Relaxed structures: In2Te3

Sheets with different numbers of (100) layers were taken from layered In2Te3, stacked as in the bulk. Each sheet stands free in vacuum, and its atoms and in-plane lattice relaxed.

In2Te3 (C2/m), relaxed in HSE06+D3 (VASP):
{"group": "C2/m", "cell": {"a": 15.351, "b": 4.229, "c": 11.282, "beta": 98.16}, "sites": [["In", "4i", 0.1628, 0, 0.4156], ["In", "4i", 0.1713, 0.5, 0.0642], ["Te", "4i", 0.0795, 0.5, 0.255], ["Te", "4i", 0.1402, 0, 0.8979], ["Te", "4i", 0.1546, 0.5, 0.5974]]}

In2Te3 (C2/m), relaxed in rVV10 (our DFT code):
{"group": "C2/m", "cell": {"a": 15.128, "b": 4.334, "c": 11.255, "beta": 97.98}, "sites": [["In", "4i", 0.1564, 0, 0.4186], ["In", "4i", 0.1672, 0.5, 0.0638], ["Te", "4i", 0.0677, 0.5, 0.2564], ["Te", "4i", 0.1369, 0, 0.8931], ["Te", "4i", 0.1556, 0.5, 0.608]]}

In2Te3 (C2/m), relaxed in r2SCAN+D3(BJ) (our DFT code):
{"group": "C2/m", "cell": {"a": 15.113, "b": 4.233, "c": 11.349, "beta": 98.1}, "sites": [["In", "4i", 0.1609, 0, 0.4166], ["In", "4i", 0.1713, 0.5, 0.0659], ["Te", "4i", 0.0773, 0.5, 0.2556], ["Te", "4i", 0.1369, 0, 0.9001], ["Te", "4i", 0.1532, 0.5, 0.5985]]}

In2Te3 (C2/m), relaxed in r2SCAN+D3(BJ)-ATM (our DFT code):
{"group": "C2/m", "cell": {"a": 15.204, "b": 4.237, "c": 11.371, "beta": 98.24}, "sites": [["In", "4i", 0.1616, 0, 0.4159], ["In", "4i", 0.1714, 0.5, 0.0652], ["Te", "4i", 0.0783, 0.5, 0.2547], ["Te", "4i", 0.1377, 0, 0.8997], ["Te", "4i", 0.1533, 0.5, 0.5973]]}

A sheet of In2Te3 (C2/m), 1 layer, relaxed in HSE06+D3 (VASP):
10
Lattice="11.2687 0 0 0 4.2286 0 0 0 18.4634" pbc="T T F"
Te 8.533 2.114 6.616
Te 1.421 0 7.567
Te 4.839 2.114 7.796
In 6.911 0 7.902
In 10.875 2.114 8.028
In 1.439 0 10.436
In 5.403 2.114 10.561
Te 7.475 0 10.668
Te 10.893 2.114 10.896
Te 3.781 0 11.847

A sheet of In2Te3 (C2/m), 1 layer, relaxed in rVV10 (our DFT code):
10
Lattice="11.1836 0 0 0 4.3224 0 0 0 18.4634" pbc="T T F"
Te 8.442 2.161 6.47
Te 1.481 0 7.555
In 6.824 0 7.827
Te 4.691 2.161 7.838
In 10.801 2.161 7.971
In 1.42 0 10.493
Te 7.53 0 10.626
In 5.397 2.161 10.636
Te 10.74 2.161 10.909
Te 3.779 0 11.993

A sheet of In2Te3 (C2/m), 1 layer, relaxed in r2SCAN+D3(BJ) (our DFT code):
10
Lattice="11.2802 0 0 0 4.2361 0 0 0 18.4634" pbc="T T F"
Te 8.532 2.118 6.601
Te 1.393 0 7.545
Te 4.814 2.118 7.814
In 6.897 0 7.886
In 10.859 2.118 8.046
In 1.467 0 10.417
Te 7.513 0 10.65
In 5.43 2.118 10.577
Te 10.933 2.118 10.918
Te 3.795 0 11.862

A sheet of In2Te3 (C2/m), 2 layers, relaxed in HSE06+D3 (VASP):
20
Lattice="11.2411 0 0 0 4.2307 0 0 0 25.9495" pbc="T T F"
Te 8.13 2.115 6.558
Te 1.105 0 7.413
Te 4.483 2.115 7.797
In 6.554 0 7.901
In 10.531 2.115 7.864
In 1.07 0 10.289
In 5.031 2.115 10.562
Te 7.097 0 10.684
Te 10.498 2.115 10.723
Te 3.363 0 11.782
Te 9.964 0 14.167
Te 2.828 2.115 15.226
Te 6.229 0 15.266
In 8.295 2.115 15.388
In 1.016 0 15.661
In 6.772 0 18.049
In 2.795 2.115 18.085
Te 8.844 2.115 18.152
Te 0.98 0 18.536
Te 5.197 2.115 19.391

A sheet of In2Te3 (C2/m), 2 layers, relaxed in rVV10 (our DFT code):
20
Lattice="11.1421 0 0 0 4.3329 0 0 0 25.9495" pbc="T T F"
Te 7.924 2.166 6.519
Te 1.146 0 7.348
In 10.428 2.166 7.761
In 6.42 0 8.003
Te 4.29 2.166 8.028
In 1.048 0 10.299
Te 10.325 2.166 10.68
Te 7.106 0 10.84
In 4.977 2.166 10.827
Te 3.251 0 12.042
Te 9.958 0 13.907
Te 6.103 0 15.109
In 8.232 2.166 15.123
Te 2.884 2.166 15.269
In 1.019 0 15.651
In 6.789 0 17.947
Te 8.919 2.166 17.922
In 2.781 2.166 18.188
Te 0.921 0 18.601
Te 5.285 2.166 19.431

A sheet of In2Te3 (C2/m), 2 layers, relaxed in r2SCAN+D3(BJ) (our DFT code):
20
Lattice="11.2415 0 0 0 4.24 0 0 0 25.9495" pbc="T T F"
Te 8.073 2.12 6.621
Te 1.081 0 7.386
Te 4.438 2.12 7.939
In 10.509 2.12 7.872
In 6.52 0 8.005
In 1.091 0 10.271
In 5.027 2.12 10.703
Te 10.517 2.12 10.729
Te 7.106 0 10.796
Te 3.317 0 11.877
Te 10.01 0 14.073
Te 6.221 0 15.154
Te 2.81 2.12 15.22
In 8.3 2.12 15.247
In 0.995 0 15.679
In 6.806 0 17.944
Te 8.889 2.12 18.011
In 2.818 2.12 18.078
Te 1.004 0 18.563
Te 5.254 2.12 19.328

A sheet of In2Te3 (C2/m), 2 layers, relaxed in r2SCAN+D3(BJ)-ATM (our DFT code):
20
Lattice="11.2697 0 0 0 4.2425 0 0 0 25.9495" pbc="T T F"
Te 8.114 2.121 6.605
Te 1.089 0 7.38
Te 4.468 2.121 7.902
In 10.545 2.121 7.868
In 6.55 0 7.975
In 1.103 0 10.264
In 5.052 2.121 10.668
Te 10.558 2.121 10.727
Te 7.131 0 10.766
Te 3.345 0 11.849
Te 10.015 0 14.1
Te 6.23 0 15.183
Te 2.802 2.121 15.222
In 8.309 2.121 15.281
In 0.987 0 15.685
In 6.81 0 17.974
Te 8.892 2.121 18.048
In 2.815 2.121 18.082
Te 1.002 0 18.569
Te 5.246 2.121 19.344
